Cubic TiPdNiSn from first principles

This crystal was modelled from TiPdNiAl (F-43m) by replacing Al by Sn.

The geometry is from r2SCAN (our DFT code, 500 eV cutoff) under symmetry constraints. Values from PBEsol (our DFT code) follow a separate relaxation.

Computing times, on virtual CPUs of a shared AMD EPYC server
Method | k-points | One run
r2SCAN (our DFT code) | 11×11×11 | 22 s on 1 CPU
r2SCAN (VASP) | 11×11×11 | not given
PBEsol (our DFT code) | 11×11×11 | 16 s on 1 CPU
OFR2 (VASP) | 11×11×11 | not given
r2SCAN+rVV10 (our DFT code) | 11×11×11 | 16 s on 1 CPU
HSE06 (our DFT code) | 9×9×9 | 33 s on 4 CPUs
RPA@r2SCAN (VASP) | n/a | not given
One run is the wall time to compute the 4-atom cell from scratch, at fixed geometry with those k-points, plus any analysis of its bands, orbitals and charges, which differs between methods. The RPA's time for a cell covers about twenty starts of its program, on the primitive cell and several k-meshes, which count as one run.

The properties listed below are for a state with no moment on Ni. The plasma energy is the unscreened one, from the bands' slopes on the Fermi surface, which was sampled on a fine grid of its own, and not on the k-mesh. It is not the plasmon's energy, which is shifted by transitions between bands. Among metals that have been measured, Drude fits to optical data mostly come within 10% of such values for simple and noble metals. They are up to about 40% lower for transition metals and their compounds, and lower still for strongly correlated ones. The product ρλ of resistivity and mean free path follows from the Fermi surface alone, which was sampled on a fine grid of its own, and not on the k-mesh. It assumes one mean free path λ for all electrons, and gives neither ρ nor λ by itself. The smaller it is, the less resistivity a thin film's or wire's surfaces add. As a guide to real films it is rough: among metals that have been measured, fits to resistivity against thickness match it for some, and are larger for most, at times tenfold.

The crystal is cubic (F-43m). Its primitive cell in fractional coordinates:
a, b, c = 4.427, 4.427, 4.427 Å; α, β, γ = 60°, 60°, 60°
Sn 0.5 0.5 0.5
Ti 0 0 0
Ni 0.75 0.75 0.75
Pd 0.25 0.25 0.25

Property | r2SCAN | PBEsol
Formation energy (eV/atom) | −0.482 | −0.525
Volume per atom (Å³) | 15.34 | 15.10
Drude plasma energy (mean over directions), in eV | 3.71 | 3.56
Resistivity times mean free path, ρλ (mean over directions), in 10⁻¹⁶ Ω m² | 13.8 | 13.8

It has no band gap in r2SCAN, and the states at the Fermi level are mainly Ti d and Ni d. It has none in HSE06 either.

At 0 K, PBEsol finds an imaginary vibration in a supercell of 256 atoms, which may only come from too few k-points. The RPA's numerical error is about 5 meV per atom in a crystal with a clear gap and 15 in one without, or at times three times that, so it doesn't resolve smaller differences. Its formation energies count from magnetic elements whose own energies can be 0.1 to 0.2 eV per atom off. In RPA@r2SCAN (VASP), at the r2SCAN geometry, this crystal's formation energy from the elements is −0.536 eV/atom.